Relaxed structures: TiNiSi4

Hydrostatic pressure was applied to TiNiSi4. The atoms and the lattice relaxed at each pressure.

TiNiSi4 (Amm2), unstable to distortion according to a learned potential, relaxed in PBE (VASP):
{"group": "Amm2", "cell": {"a": 3.611, "b": 3.557, "c": 12.638}, "sites": [["Ni", "2a", 0, 0, 0.1099], ["Si", "2a", 0, 0, 0.4414], ["Si", "2a", 0, 0, 0.743], ["Si", "2b", 0.5, 0, 0.2398], ["Si", "2b", 0.5, 0, 0.5704], ["Ti", "2b", 0.5, 0, 0.8955]]}

TiNiSi4 (Amm2), unstable to distortion according to a learned potential, relaxed in LDA (CP2K):
{"group": "Amm2", "cell": {"a": 3.557, "b": 3.484, "c": 12.38}, "sites": [["Ni", "2a", 0, 0, 0.8905], ["Si", "2a", 0, 0, 0.2567], ["Si", "2a", 0, 0, 0.5587], ["Si", "2b", 0.5, 0, 0.4293], ["Si", "2b", 0.5, 0, 0.7611], ["Ti", "2b", 0.5, 0, 0.1037]]}

TiNiSi4 (Amm2), at 2 GPa, relaxed in PBE (VASP):
{"group": "Amm2", "cell": {"a": 3.6, "b": 3.54, "c": 12.522}, "sites": [["Ni", "2a", 0, 0, 0.8917], ["Si", "2a", 0, 0, 0.2567], ["Si", "2a", 0, 0, 0.5589], ["Si", "2b", 0.5, 0, 0.429], ["Si", "2b", 0.5, 0, 0.7602], ["Ti", "2b", 0.5, 0, 0.1035]]}

TiNiSi4 (Amm2), at 2 GPa, relaxed in r2SCAN (VASP):
{"group": "Amm2", "cell": {"a": 3.574, "b": 3.519, "c": 12.424}, "sites": [["Ni", "2a", 0, 0, 0.892], ["Si", "2a", 0, 0, 0.2581], ["Si", "2a", 0, 0, 0.5573], ["Si", "2b", 0.5, 0, 0.4283], ["Si", "2b", 0.5, 0, 0.7612], ["Ti", "2b", 0.5, 0, 0.1031]]}

TiNiSi4 (Amm2), at 2 GPa, relaxed in LDA (CP2K):
{"group": "Amm2", "cell": {"a": 3.547, "b": 3.47, "c": 12.278}, "sites": [["Ni", "2a", 0, 0, 0.892], ["Si", "2a", 0, 0, 0.2565], ["Si", "2a", 0, 0, 0.559], ["Si", "2b", 0.5, 0, 0.4288], ["Si", "2b", 0.5, 0, 0.761], ["Ti", "2b", 0.5, 0, 0.1027]]}

TiNiSi4 (Amm2), at 4 GPa, relaxed in PBE (VASP):
{"group": "Amm2", "cell": {"a": 3.59, "b": 3.524, "c": 12.416}, "sites": [["Ni", "2a", 0, 0, 0.8931], ["Si", "2a", 0, 0, 0.2566], ["Si", "2a", 0, 0, 0.5593], ["Si", "2b", 0.5, 0, 0.4284], ["Si", "2b", 0.5, 0, 0.7601], ["Ti", "2b", 0.5, 0, 0.1025]]}

TiNiSi4 (Amm2), at 4 GPa, relaxed in r2SCAN (VASP):
{"group": "Amm2", "cell": {"a": 3.563, "b": 3.504, "c": 12.321}, "sites": [["Ni", "2a", 0, 0, 0.1067], ["Si", "2a", 0, 0, 0.4422], ["Si", "2a", 0, 0, 0.742], ["Si", "2b", 0.5, 0, 0.239], ["Si", "2b", 0.5, 0, 0.5723], ["Ti", "2b", 0.5, 0, 0.8978]]}

TiNiSi4 (Amm2), at 4 GPa, relaxed in LDA (CP2K):
{"group": "Amm2", "cell": {"a": 3.537, "b": 3.457, "c": 12.184}, "sites": [["Ni", "2a", 0, 0, 0.8932], ["Si", "2a", 0, 0, 0.2563], ["Si", "2a", 0, 0, 0.5594], ["Si", "2b", 0.5, 0, 0.4284], ["Si", "2b", 0.5, 0, 0.7609], ["Ti", "2b", 0.5, 0, 0.1018]]}

TiNiSi4 (Amm2), at 8 GPa, relaxed in PBE (VASP):
{"group": "Amm2", "cell": {"a": 3.569, "b": 3.498, "c": 12.232}, "sites": [["Ni", "2a", 0, 0, 0.1049], ["Si", "2a", 0, 0, 0.4397], ["Si", "2a", 0, 0, 0.7437], ["Si", "2b", 0.5, 0, 0.2402], ["Si", "2b", 0.5, 0, 0.5724], ["Ti", "2b", 0.5, 0, 0.8991]]}

TiNiSi4 (Amm2), at 8 GPa, relaxed in r2SCAN (VASP):
{"group": "Amm2", "cell": {"a": 3.544, "b": 3.478, "c": 12.143}, "sites": [["Ni", "2a", 0, 0, 0.1046], ["Si", "2a", 0, 0, 0.4411], ["Si", "2a", 0, 0, 0.7423], ["Si", "2b", 0.5, 0, 0.2393], ["Si", "2b", 0.5, 0, 0.5731], ["Ti", "2b", 0.5, 0, 0.8994]]}

TiNiSi4 (Amm2), at 8 GPa, relaxed in LDA (CP2K):
{"group": "Amm2", "cell": {"a": 3.518, "b": 3.433, "c": 12.019}, "sites": [["Ni", "2a", 0, 0, 0.1048], ["Si", "2a", 0, 0, 0.4397], ["Si", "2a", 0, 0, 0.7439], ["Si", "2b", 0.5, 0, 0.2394], ["Si", "2b", 0.5, 0, 0.5724], ["Ti", "2b", 0.5, 0, 0.8997]]}
